Crystal record: In5AlP6 (R3)

This crystal was built from In5AlAs6 (R3; itself made from InAs by substitution) by replacing As by P.

Method
HSE06: hybrid DFT (VASP), gave the structure
r2SCAN: meta-GGA DFT (VASP), relaxed for itself
PET-OMAD-S: machine-learned potential, relaxed for itself

Computing times, on virtual CPUs of a shared Intel Xeon server
Method | k-points | One run
HSE06 (VASP) | 2×2×2 | 5.3 min on 4 CPUs
r2SCAN (VASP) | 4×4×4 | 2.9 min on 2 CPUs
r2SCANh (VASP) | 2×2×2 | 2.4 min on 6 CPUs
PET-OMAD-S | n/a | under 1 s on 1 CPU
One run is the wall time to compute the 12-atom cell from scratch, at fixed geometry with those k-points, plus any analysis of its bands, orbitals and charges, which differs between methods. Semilocal runs correct the energies, forces and stresses of HSE06 (VASP) for a coarse k-mesh, and a single run's time leaves them out.

The formation energy's elemental references include orthorhombic P. The HSE06 k-mesh is coarse, which can put its gap about 0.05 eV off.

Structure
data_In5AlP6
_symmetry_space_group_name_H-M 'R3'
_symmetry_Int_Tables_number 146
_cell_length_a 7.119
_cell_length_b 7.119
_cell_length_c 20.243
_cell_angle_alpha 90
_cell_angle_beta 90
_cell_angle_gamma 120
loop_
_atom_site_label
_atom_site_fract_x
_atom_site_fract_y
_atom_site_fract_z
Al1 0 0 0.3334
P1 0.33 0.3489 0.0399
P2 0 0 0.872
P3 0 0 0.5438
P4 0 0 0.2144
In1 0.3281 0.3329 0.1663
In2 0 0 0.9977
In3 0 0 0.6692

Properties
Property | Method and value
Band gap (eV) | HSE06 gives 1.88, r2SCAN gives 1.50
Formation energy (eV/atom) | HSE06 gives −0.383, r2SCAN gives −0.423, PET-OMAD-S gives −0.256
Volume per atom (Å³) | HSE06 gives 24.68, r2SCAN gives 24.74, PET-OMAD-S gives 24.49
Bulk modulus (GPa) | PET-OMAD-S gives 67

In HSE06 the gap is direct; the valence edge is mainly P p; the conduction edge is mainly P s and In s. PBEsol in the program GPAW disagrees on the band gap, giving 1.01 eV. The tight-binding model GFN1-xTB has no result, as it failed a test of convergence.

Stability
At 0 K, PET-OMAD-S finds no imaginary vibration at the zone centre.